Crystal record: Ag3SbTe4 (C2/m)

The starting structure is a calculated one from the Alexandria database (agm006041884).

How was it computed?
The geometry is from r2SCAN (VASP, 520 eV cutoff) under symmetry constraints. Values from PBEsol (VASP) and the machine-learned potential PET-MAD-S 1.6 follow a separate relaxation.

Computing times, on virtual CPUs of a shared Intel Xeon server
Method | k-points | One run
r2SCAN (VASP) | 6×6×9 | not given
r2SCAN (GPAW) | 6×6×9 | 6 min on 8 CPUs
PBEsol (VASP) | 6×6×9 | not given
r2SCAN-L (VASP) | 6×6×9 | not given
HSE06 (VASP) | 6×6×8 | not given
PET-MAD-S 1.6 | n/a | under 1 s on 1 CPU
One run is the wall time to compute the 8-atom cell from scratch, at fixed geometry with those k-points, plus any analysis of its bands, orbitals and charges, which differs between methods. HSE06 (VASP) takes its exact exchange from every second k-point along each axis.

The density of states is a broadened average over interpolated bands, and can be 20% or more from the value at the Fermi level itself.

Where are the atoms?
The crystal is monoclinic (C2/m). Its primitive cell in extended XYZ format, in Å:
8
Lattice="5.8783 -4.2155 0.011 5.8783 4.2155 0.011 -0.0673 0 4.3343" pbc="T T T"
Ag 0 0 0
Ag 2.906 2.108 2.173
Ag 2.906 -2.108 2.173
Sb 5.878 0 0.011
Te 5.845 -2.166 2.178
Te 5.845 2.166 2.178
Te 2.808 0 3.977
Te 8.882 0 0.38

What does the calculation predict?
Method | Formation energy (eV/atom) | Volume per atom (Å³) | Bulk modulus (GPa) | Density of states at E_F (states/eV per atom)
r2SCAN | −0.071 | 26.85 | n/a | 0.41
PBEsol | −0.045 | 25.50 | n/a | 0.40
PET-MAD-S 1.6 | −0.066 | 27.18 | 42 | n/a

It has no band gap in r2SCAN, and the states at the Fermi level are mainly Te p and Ag d. It has none in HSE06 either.

What is known of its stability?
At 0 K, PET-MAD-S 1.6 finds no imaginary vibration in a supercell of 16 atoms.